Zn3Cd3S5Se (P1)

Zn3Cd3S5Se was modelled from Zn6S5Se (R3; itself made from ZnS by substitution) by replacing 50% of the Zn by Mg in an ordered pattern, then replacing Mg by Cd.

r2SCAN: meta-GGA DFT (VASP), gave the structure
HSE06: hybrid DFT (VASP), at the r2SCAN geometry
PBEsol: plane-wave DFT (VASP), relaxed for itself
SevenNet-l3i5: machine-learned potential, relaxed for itself

Computing times, on virtual CPUs of a shared AMD EPYC server
Method | k-points | One run
r2SCAN (VASP) | 6×6×6 | 11 min on 16 CPUs
PBEsol (VASP) | 6×6×6 | 3.4 min on 12 CPUs
HSE06 (VASP) | 6×6×6 | 3.5 h on 16 CPUs
SevenNet-l3i5 | n/a | under 1 s on 1 CPU
One run is the wall time to compute the 12-atom cell from scratch, at fixed geometry with those k-points, plus any analysis of its bands, orbitals and charges, which differs between methods. HSE06 (VASP) takes its exact exchange from every second k-point along each axis.

The formation energy's elemental references include the S8 molecule.

The crystal is triclinic (P1). Its primitive cell in fractional coordinates:
a, b, c = 7.705, 7.661, 7.639 Å; α, β, γ = 54.01°, 54.11°, 53.99°
S 0.7648 0.4613 0.1455
S 0.3168 0.2719 0.285
S 0.4586 0.138 0.7605
S 0.1471 0.769 0.4669
S 0.6033 0.6215 0.6448
Zn 0.651 0.3535 0.0061
Zn 0.3509 0.0013 0.6451
Zn 0.499 0.497 0.5088
Cd 0.1641 0.1612 0.1561
Cd 0.8279 0.8385 0.8362
Cd 0.9996 0.6467 0.3489
Se 0.9669 0.9902 0.946

Property | Method and value
Band gap (eV) | r2SCAN gives 1.93, HSE06 gives 2.53, PBEsol gives 1.36
Formation energy (eV/atom) | r2SCAN gives −0.860, PBEsol gives −0.687, SevenNet-l3i5 gives −0.706
Volume per atom (Å³) | r2SCAN gives 22.87, PBEsol gives 22.39, SevenNet-l3i5 gives 23.63
Harmonic-mean electron mass (m_e) | r2SCAN gives 0.164, PBEsol gives 0.131
Harmonic-mean hole mass (m_e) | r2SCAN gives 0.42, PBEsol gives 0.35

In r2SCAN the gap is direct; the valence edge is mainly S p; the conduction edge is mainly S s, Cd s and Zn s.